Relaxed structures: LuNbO4

In LuNbO4, one Nb atom in 4 was replaced by Fe, In or Sb. All runs used one cell of 24 atoms, in which the atoms and the lattice relaxed.

Fe substituting for Nb in LuNbO4 (C2/c), 1 in 4, spin-polarized, relaxed in PBEsol:
24
Lattice="-0.1392 -5.3656 -3.781 -0.1396 5.3657 -3.7811 6.7727 -0.0003 0.0777" pbc="T T T"
O 4.062 -0.346 -6.661
Fe 2.292 0.996 -6.591
O 0.526 -0.344 -6.521
O 2.05 -2.237 -5.092
O 5.457 3.106 -5.072
O 2.404 0.422 -4.844
Lu 4.024 -1.387 -4.677
Nb 0.671 -1.081 -4.732
Lu 0.702 3.979 -4.723
O 5.669 0.338 -4.544
O 6.041 -2.26 -4.25
O 2.675 3.129 -4.308
O 0.415 2.292 -3.185
O 3.69 -3.226 -3.077
O 0.863 -0.346 -2.938
Lu 5.819 -3.992 -2.771
Nb 5.819 1.104 -2.771
Lu 2.432 1.416 -2.81
O 4.002 -0.346 -2.681
O 1.174 -3.224 -2.542
O 4.449 2.291 -2.434
O 5.969 0.338 -0.998
Nb 4.194 -1.082 -0.887
O 2.461 0.421 -0.776

In substituting for Nb in LuNbO4 (C2/c), 1 in 4, spin-polarized, relaxed in PBEsol:
24
Lattice="-0.0529 -5.3925 -3.7322 -0.0529 5.3925 -3.7322 7.0818 0 -0.0926" pbc="T T T"
O 4.543 -0.37 -6.78
In 2.563 1.206 -6.566
O 0.584 -0.37 -6.353
O 5.744 3.093 -5.057
O 2.333 -2.376 -4.974
O 2.692 0.208 -4.757
Lu 4.383 -1.337 -4.717
Nb 0.931 -1.186 -4.687
O 5.924 0.373 -4.58
O 6.517 -2.299 -4.436
O 2.846 3.016 -4.426
O 4.258 -2.961 -3.165
O 0.54 2.312 -3.158
O 0.932 -0.309 -2.975
Lu 6.157 -4.023 -2.88
Nb 6.157 1.21 -2.88
Lu 2.616 1.325 -2.834
O 4.3 -0.309 -2.693
O 0.974 -2.961 -2.503
O 4.692 2.312 -2.51
O 6.39 0.373 -1.181
Lu 0.849 -1.337 -0.951
Nb 4.301 -1.186 -0.981
O 2.54 0.208 -0.91

Sb substituting for Nb in LuNbO4 (C2/c), 1 in 4, relaxed in PBEsol:
24
Lattice="-0.1196 -5.3897 -3.7662 -0.1196 5.3897 -3.7662 6.9374 0 0.0359" pbc="T T T"
O 4.18 -0.333 -6.719
Sb 2.392 1.082 -6.577
O 0.605 -0.333 -6.436
O 2.147 -2.266 -5.044
O 5.634 3.094 -5.006
O 2.573 0.358 -4.784
Lu 4.174 -1.412 -4.671
Nb 0.708 -1.165 -4.667
Lu 0.73 3.977 -4.717
O 5.817 0.325 -4.538
O 6.207 -2.296 -4.347
O 2.757 3.124 -4.344
O 3.961 -3.077 -3.11
O 0.463 2.29 -3.146
O 0.894 -0.336 -2.953
Lu 5.981 -3.995 -2.793
Nb 5.981 1.142 -2.793
Lu 2.512 1.426 -2.811
O 4.129 -0.336 -2.67
O 1.062 -3.077 -2.513
O 4.56 2.29 -2.476
Nb 4.316 -1.165 -0.955
O 6.144 0.325 -1.048
O 2.451 0.358 -0.839
